Orthorhombic CdSnHg2Se4 from first principles

The starting structure is a calculated one from the Alexandria database (agm004852535).

How was it computed?
The geometry is from HSE06 (our DFT code, 420 eV cutoff) under symmetry constraints. Single-point runs followed with r2SCAN+SOC (our DFT code). Values from r2SCAN (our DFT code) and the machine-learned potential MACE-MPA-0 follow a separate relaxation.

Computing times, on virtual CPUs of a shared AMD EPYC server
Method | k-points | One run
HSE06 (our DFT code) | 3×3×3 | 77 s on 6 CPUs
HSE06 (VASP) | 2×2×2 | not given
r2SCAN (our DFT code) | 3×3×3 | 64 s on 2 CPUs
r2SCAN+SOC (our DFT code) | 3×3×3 | 85 s on 6 CPUs
HSE12s (VASP) | 2×2×2 | not given
MACE-MPA-0 | n/a | under 1 s on 1 CPU
One run is the wall time to compute the 16-atom cell from scratch, at fixed geometry with those k-points, plus any analysis of its bands, orbitals and charges, which differs between methods. Semilocal runs correct the energies, forces and stresses of HSE06 (VASP) for a coarse k-mesh, and a single run's time leaves them out.

What does the calculation predict?
Band gap (eV): HSE06 gives 1.36, r2SCAN gives 0.98, r2SCAN+SOC gives 0.92
Formation energy (eV/atom): HSE06 gives −0.360, r2SCAN gives −0.329, MACE-MPA-0 gives −0.299
Volume per atom (Å³): HSE06 gives 31.31, r2SCAN gives 31.17, MACE-MPA-0 gives 33.08
Harmonic-mean electron mass (m_e): r2SCAN gives 0.399, r2SCAN+SOC gives 0.393
Highest TO phonon at Γ (cm⁻¹): MACE-MPA-0 gives 150

In HSE06 the gap is indirect.

What is known of its stability?
At 0 K, PBEsol in our DFT code finds a vibration that is very soft or unstable.

Where are the atoms?
Orthorhombic, Pmn21 (No. 31), with a = 8.769 Å, b = 7.570 Å, c = 7.547 Å
Se 2a (0, 0.683, 0.861), 2a (0, 0.341, 0.416), 4b (0.258, 0.162, 0.860)
Cd 2a (0, 0.679, 0.505)
Sn 2a (0, 0.335, 0.009)
Hg 4b (0.251, 0.163, 0.501)

Cd has 4 Se at 2.65 to 2.69 Å; Sn has 4 Se at 2.84 to 3.07 Å; Hg has 4 Se at 2.65 to 2.72 Å.